Computed properties of Ga2B3N4As (Imm2)

Ga2B3N4As was built from Ga2Al3P4As (Imm2; itself made from AlP by substitution) by replacing P by N, then replacing Al by B.

How was it computed?
The geometry is from r2SCAN (VASP, 520 eV cutoff) under symmetry constraints. Single-point runs followed with the hybrid HSE03 (VASP). Values from PBEsol (VASP) follow a separate relaxation.

Computing times, on virtual CPUs of a shared Intel Xeon server
Method | k-points | One run
r2SCAN (VASP) | 8×8×8 | 3.4 min on 2 CPUs
PBEsol (VASP) | 8×8×8 | 2.1 min on 1 CPU
HSE03 (VASP) | 5×5×5 | 8.1 min on 16 CPUs
One run is the wall time to compute the 10-atom cell from scratch, at fixed geometry with those k-points, plus any analysis of its bands, orbitals and charges, which differs between methods.

Where are the atoms?
{"space_group": "Imm2 (No. 44)", "abc_angstrom": [2.961, 2.969, 21.541], "angles": [90, 90, 90], "sites": [["B", "2a", 0, 0, 0.5965], ["B", "2a", 0, 0, 0.2172], ["B", "2a", 0, 0, 0.7953], ["N", "2b", 0, 0.5, 0.058], ["N", "2b", 0, 0.5, 0.2567], ["N", "2b", 0.5, 0, 0.333], ["N", "2b", 0, 0.5, 0.4455], ["Ga", "2a", 0, 0, 0.0013], ["Ga", "2a", 0, 0, 0.3897], ["As", "2b", 0.5, 0, 0.1568]]}

Ga has 4 N at 1.91 to 1.92 Å.

What does the calculation predict?
Method | Band gap (eV) | Formation energy (eV/atom) | Volume per atom (Å³) | Harmonic-mean electron mass (m_e)
r2SCAN | 0.74 | −0.347 | 9.47 | 0.371
HSE03 | 1.21 | n/a | n/a | n/a
PBEsol | 0.32 | −0.349 | 9.38 | 0.394

In r2SCAN the gap is direct; the valence edge is mainly As p, N p and B p. Local-orbital LDA in the program SIESTA disagrees on the formation energy, giving −0.693 eV/atom.

What is known of its stability?
At 0 K, the machine-learned potential MACE-MPA-0 finds no imaginary vibration in a supercell of 40 atoms.